Relaxed structures: ZnSnP2

Biaxial strain was applied to ZnSnP2 in the (001) plane. Positive strain is tensile. The atoms and the rest of the lattice relaxed, so that the only stress is the imposed one.

ZnSnP2 (I-42d), relaxed in PBEsol+D3(BJ) (GPAW):
{"group": "I-42d", "cell": {"a": 5.568, "c": 11.175}, "sites": [["P", "8d", 0.225, 0.75, 0.125], ["Sn", "4b", 0, 0, 0.5], ["Zn", "4a", 0, 0, 0]]}

ZnSnP2 (I-42d), -2% biaxial strain in the (001) plane, relaxed in HSE06 (VASP):
{"group": "I-42d", "cell": {"a": 5.552, "c": 11.552}, "sites": [["P", "8d", 0.2307, 0.75, 0.125], ["Sn", "4b", 0, 0, 0.5], ["Zn", "4a", 0, 0, 0]]}

ZnSnP2 (I-42d), -2% biaxial strain in the (001) plane, relaxed in PBEsol (VASP):
{"group": "I-42d", "cell": {"a": 5.511, "c": 11.503}, "sites": [["P", "8d", 0.2243, 0.75, 0.125], ["Sn", "4b", 0, 0, 0.5], ["Zn", "4a", 0, 0, 0]]}

ZnSnP2 (I-42d), -2% biaxial strain in the (001) plane, relaxed in r2SCAN (VASP):
{"group": "I-42d", "cell": {"a": 5.534, "c": 11.531}, "sites": [["P", "8d", 0.2268, 0.75, 0.125], ["Sn", "4b", 0, 0, 0.5], ["Zn", "4a", 0, 0, 0]]}

ZnSnP2 (I-42d), -2% biaxial strain in the (001) plane, relaxed in PBEsol+D3(BJ) (GPAW):
{"group": "I-42d", "cell": {"a": 5.456, "c": 11.404}, "sites": [["P", "8d", 0.2233, 0.75, 0.125], ["Sn", "4b", 0, 0, 0.5], ["Zn", "4a", 0, 0, 0]]}

ZnSnP2 (I-42d), -1% biaxial strain in the (001) plane, relaxed in HSE06 (VASP):
{"group": "I-42d", "cell": {"a": 5.609, "c": 11.446}, "sites": [["P", "8d", 0.2316, 0.75, 0.125], ["Sn", "4b", 0, 0, 0.5], ["Zn", "4a", 0, 0, 0]]}

ZnSnP2 (I-42d), -1% biaxial strain in the (001) plane, relaxed in r2SCAN (VASP):
{"group": "I-42d", "cell": {"a": 5.591, "c": 11.425}, "sites": [["P", "8d", 0.2276, 0.75, 0.125], ["Sn", "4b", 0, 0, 0.5], ["Zn", "4a", 0, 0, 0]]}

ZnSnP2 (I-42d), -1% biaxial strain in the (001) plane, relaxed in PBEsol+D3(BJ) (GPAW):
{"group": "I-42d", "cell": {"a": 5.512, "c": 11.29}, "sites": [["P", "8d", 0.2242, 0.75, 0.125], ["Sn", "4b", 0, 0, 0.5], ["Zn", "4a", 0, 0, 0]]}

ZnSnP2 (I-42d), +1% biaxial strain in the (001) plane, relaxed in HSE06 (VASP):
{"group": "I-42d", "cell": {"a": 5.722, "c": 11.232}, "sites": [["P", "8d", 0.2335, 0.75, 0.125], ["Sn", "4b", 0, 0, 0.5], ["Zn", "4a", 0, 0, 0]]}

ZnSnP2 (I-42d), +1% biaxial strain in the (001) plane, relaxed in r2SCAN (VASP):
{"group": "I-42d", "cell": {"a": 5.704, "c": 11.214}, "sites": [["P", "8d", 0.2294, 0.75, 0.125], ["Sn", "4b", 0, 0, 0.5], ["Zn", "4a", 0, 0, 0]]}

ZnSnP2 (I-42d), +1% biaxial strain in the (001) plane, relaxed in PBEsol+D3(BJ) (GPAW):
{"group": "I-42d", "cell": {"a": 5.623, "c": 11.058}, "sites": [["P", "8d", 0.2258, 0.75, 0.125], ["Sn", "4b", 0, 0, 0.5], ["Zn", "4a", 0, 0, 0]]}

ZnSnP2 (I-42d), +2% biaxial strain in the (001) plane, relaxed in HSE06 (VASP):
{"group": "I-42d", "cell": {"a": 5.779, "c": 11.122}, "sites": [["P", "8d", 0.2345, 0.75, 0.125], ["Sn", "4b", 0, 0, 0.5], ["Zn", "4a", 0, 0, 0]]}

ZnSnP2 (I-42d), +2% biaxial strain in the (001) plane, relaxed in r2SCAN (VASP):
{"group": "I-42d", "cell": {"a": 5.76, "c": 11.105}, "sites": [["P", "8d", 0.2303, 0.75, 0.125], ["Sn", "4b", 0, 0, 0.5], ["Zn", "4a", 0, 0, 0]]}

ZnSnP2 (I-42d), +2% biaxial strain in the (001) plane, relaxed in PBEsol+D3(BJ) (GPAW):
{"group": "I-42d", "cell": {"a": 5.679, "c": 10.938}, "sites": [["P", "8d", 0.2267, 0.75, 0.125], ["Sn", "4b", 0, 0, 0.5], ["Zn", "4a", 0, 0, 0]]}

ZnSnP2 (I-42d), +2% biaxial strain in the (001) plane, other dimensions held, relaxed in HSE06 (VASP):
{"group": "I-42d", "cell": {"a": 5.779, "c": 11.339}, "sites": [["P", "8d", 0.2349, 0.75, 0.125], ["Sn", "4b", 0, 0, 0.5], ["Zn", "4a", 0, 0, 0]]}

ZnSnP2 (I-42d), +2% biaxial strain in the (001) plane, other dimensions held, relaxed in r2SCAN (VASP):
{"group": "I-42d", "cell": {"a": 5.76, "c": 11.321}, "sites": [["P", "8d", 0.2306, 0.75, 0.125], ["Sn", "4b", 0, 0, 0.5], ["Zn", "4a", 0, 0, 0]]}

ZnSnP2 (I-42d), +2% biaxial strain in the (001) plane, other dimensions held, relaxed in PBEsol+D3(BJ) (GPAW):
{"group": "I-42d", "cell": {"a": 5.679, "c": 11.174}, "sites": [["P", "8d", 0.227, 0.75, 0.125], ["Sn", "4b", 0, 0, 0.5], ["Zn", "4a", 0, 0, 0]]}
